LaLuCu2Si2 (P-6m2)

LaLuCu2Si2 was modelled from LuCuSi (P63/mmc) by making a 2 + 2 superlattice of Lu and Sc (0001) planes, then replacing Sc by Ce, then replacing Ce by La.

PBEsol: plane-wave DFT (VASP), gave the structure
PBEsol+D3(BJ): plane-wave DFT (GPAW), relaxed for itself
BEEF-vdW: plane-wave DFT (VASP), relaxed for itself

Computing times, on virtual CPUs of a shared Intel Xeon server
Method | k-points | One run
PBEsol (VASP) | 9×9×2 | not given
PBEsol+D3(BJ) (GPAW) | 9×9×2 | 3.3 min on 8 CPUs
BEEF-vdW (VASP) | 9×9×2 | not given
One run is the wall time to compute the 12-atom cell from scratch, at fixed geometry with those k-points, plus any analysis of its bands, orbitals and charges, which differs between methods.

Optical values are for the mean permittivity over polarisations, from direct transitions, broadened by 0.1 eV or more, and lack excitons, local fields and phonons. They have a k-mesh of their own (12×12×4), which can leave them a few per cent off. Free electrons have Gaussian fillings of 0.2 eV here, and an assumed damping of 0.1 eV. In tests on known metals, the reflectance of orange or red light was typically 5 points off, but up to 30 in coloured ones such as copper and gold. In tests on known crystals, the index and extinction at 193 nm were typically 0.1 off, and at times 0.6. BEEF-vdW is a GGA with nonlocal correlation for dispersion forces, fitted with surface chemistry in mind. The density of states is a broadened average over interpolated bands, and can be 20% or more from the value at the Fermi level itself.

Formation energy (eV/atom): PBEsol gives −0.653, PBEsol+D3(BJ) gives −0.670, BEEF-vdW gives −0.609
Volume per atom (Å³): PBEsol gives 18.74, PBEsol+D3(BJ) gives 18.04, BEEF-vdW gives 19.62
Reflectance at 589 nm (%): PBEsol gives 50.7
Refractive index at 589 nm: PBEsol gives 2.34
Extinction coefficient at 193 nm: PBEsol gives 2.09
Density of states within 0.4 eV of E_F (states/eV per atom): PBEsol gives 0.49, PBEsol+D3(BJ) gives 0.48, BEEF-vdW gives 0.43

It has no band gap in PBEsol.

data_LaLuCu2Si2
_symmetry_space_group_name_H-M 'P-6m2'
_symmetry_Int_Tables_number 187
_cell_length_a 4.136
_cell_length_b 4.136
_cell_length_c 15.183
_cell_angle_alpha 90
_cell_angle_beta 90
_cell_angle_gamma 120
loop_
_atom_site_label
_atom_site_fract_x
_atom_site_fract_y
_atom_site_fract_z
Si1 0.3333 0.6667 0.2717
Si2 0.6667 0.3333 0
Si3 0.6667 0.3333 0.5
Cu1 0.3333 0.6667 0
Cu2 0.3333 0.6667 0.5
Cu3 0.6667 0.3333 0.2833
La1 0 0 0.1371
Lu1 0 0 0.3859